Magnetic moments of CaCr4Zn8 (I4/mmm)

The starting structure is that of CaFe4Al8 (I4/mmm), with Fe replaced by Cr, and Al replaced by Zn.

VASP relaxed the atoms and the lattice in PBE, with PBE PAW potentials (Ca_pv, Cr_pv, Zn), a 520 eV cutoff, Gaussian smearing of 0.1 eV and 6×3×3 k-points along the computed cell's own vectors. The spins are collinear and spin–orbit coupling is left out, so no moment has an orbital part. An atom's moment is the part within a sphere round it, so the atoms' moments needn't add up to the cell's. In a test, such moments on V to Ni lay typically 0.2 to 0.4 μB from measured ordered moments. In a test, a search of spin orders like the one below ended with antiparallel spins for three in four known antiferromagnets, and with parallel ones for seven in eight ferromagnets.

Computing times, on virtual CPUs of a shared Intel Xeon server
Method | k-points | Work | Runs | Total CPU time
PBE (VASP) | 6×3×3 | 1 cell of 26 atoms, relaxed | 19 | 19 h
A total includes any relaxation, mostly from another method's geometry, and further runs for band edges, spin states, other properties or references, whose cells and meshes can differ.

The PBE formation energy is against the pure elements, each relaxed by the same method, and has no fitted corrections. In a test on known compounds, such values lay typically 0.05 eV per atom from measured enthalpies, and over 0.18 in one case of ten.

The crystal is tetragonal (I4/mmm). Its 26-atom cell in POSCAR format:
CaCr4Zn8
1.0
0 0 4.7561
0 9.3505 0
-9.3505 0 0
Ca Cr Zn
2 8 16
Direct
0 0 0
0.5 0.5 0.5
0.75 0.25 0.75
0.25 0.25 0.75
0.25 0.75 0.75
0.25 0.25 0.25
0.25 0.75 0.25
0.75 0.75 0.25
0.75 0.25 0.25
0.75 0.75 0.75
0 0.3508 0
0 0.6492 0
0 0 0.3508
0 0 0.6492
0 0.2606 0.5
0.5 0.2394 0
0.5 0 0.7606
0 0.5 0.7394
0.5 0.8508 0.5
0.5 0.1492 0.5
0.5 0.5 0.8508
0.5 0.5 0.1492
0.5 0.7606 0
0 0.7394 0.5
0 0.5 0.2606
0.5 0 0.2394

Spin moments in μB, in the same order of atoms:
PBE: 0.00 0.00 2.50 −2.50 2.50 2.50 −2.50 2.50 −2.50 −2.50 0.00 0.00 0.00 0.00 0.00 0.00 0.00 0.00 0.00 0.00 0.00 0.00 0.00 0.00 0.00 0.00

Property | Method and value
Net spin moment of the 26-atom cell | PBE gives 0.00 μB
Formation energy | PBE gives 0.115 eV/atom
Volume | PBE gives 15.99 Å³ per atom

In PBE the state given has antiparallel spins that cancel, and no gap or one of under 0.1 eV. Its spins started with sizes of 3 μB on Cr. The cell was doubled to hold this order. The crystal was first relaxed from a start with parallel spins, and two other patterns of signs were then tried at that geometry. The lower lay 37 meV per atom of Cr below the first state, so it was relaxed in its turn and is the one given. The first had no atom with a moment of 0.1 μB or more, with a net moment of 0.03 μB for this cell. An order that wasn't tried may lie lower. The relaxation kept the symmetry of the atoms and their starting spins. Any distortions of under 0.02 Å were then averaged out.

As the formation energy is positive, the crystal is unstable against its elements in this method.